Relaxed structures: TiNb3Ru4

Biaxial strain was applied to TiNb3Ru4 in the (001) plane. Positive strain is tensile. The atoms and the rest of the lattice relaxed, so that the only stress is the imposed one.

TiNb3Ru4 (P4/mmm), -1.2% biaxial strain in the (001) plane, relaxed in PBE (VASP):
{"group": "P4/mmm", "cell": {"a": 6.285, "c": 3.134}, "sites": [["Nb", "1c", 0.5, 0.5, 0], ["Nb", "2f", 0, 0.5, 0], ["Ru", "4k", 0.2403, 0.2403, 0.5], ["Ti", "1a", 0, 0, 0]]}

TiNb3Ru4 (P4/mmm), -2.4% biaxial strain in the (001) plane, relaxed in PBE (VASP):
{"group": "P4/mmm", "cell": {"a": 6.209, "c": 3.24}, "sites": [["Nb", "1c", 0.5, 0.5, 0], ["Nb", "2f", 0, 0.5, 0], ["Ru", "4k", 0.2438, 0.2438, 0.5], ["Ti", "1a", 0, 0, 0]]}

TiNb3Ru4 (P4/mmm), -3.6% biaxial strain in the (001) plane, relaxed in PBE (VASP):
{"group": "P4/mmm", "cell": {"a": 6.132, "c": 3.302}, "sites": [["Nb", "1c", 0.5, 0.5, 0], ["Nb", "2f", 0, 0.5, 0], ["Ru", "4k", 0.2449, 0.2449, 0.5], ["Ti", "1a", 0, 0, 0]]}

TiNb3Ru4 (P4/mmm), -3.6% biaxial strain in the (001) plane, other dimensions held, relaxed in PBE (VASP):
{"group": "P4/mmm", "cell": {"a": 6.132, "c": 3.083}, "sites": [["Nb", "1c", 0.5, 0.5, 0], ["Nb", "2f", 0, 0.5, 0], ["Ru", "4k", 0.2406, 0.2406, 0.5], ["Ti", "1a", 0, 0, 0]]}
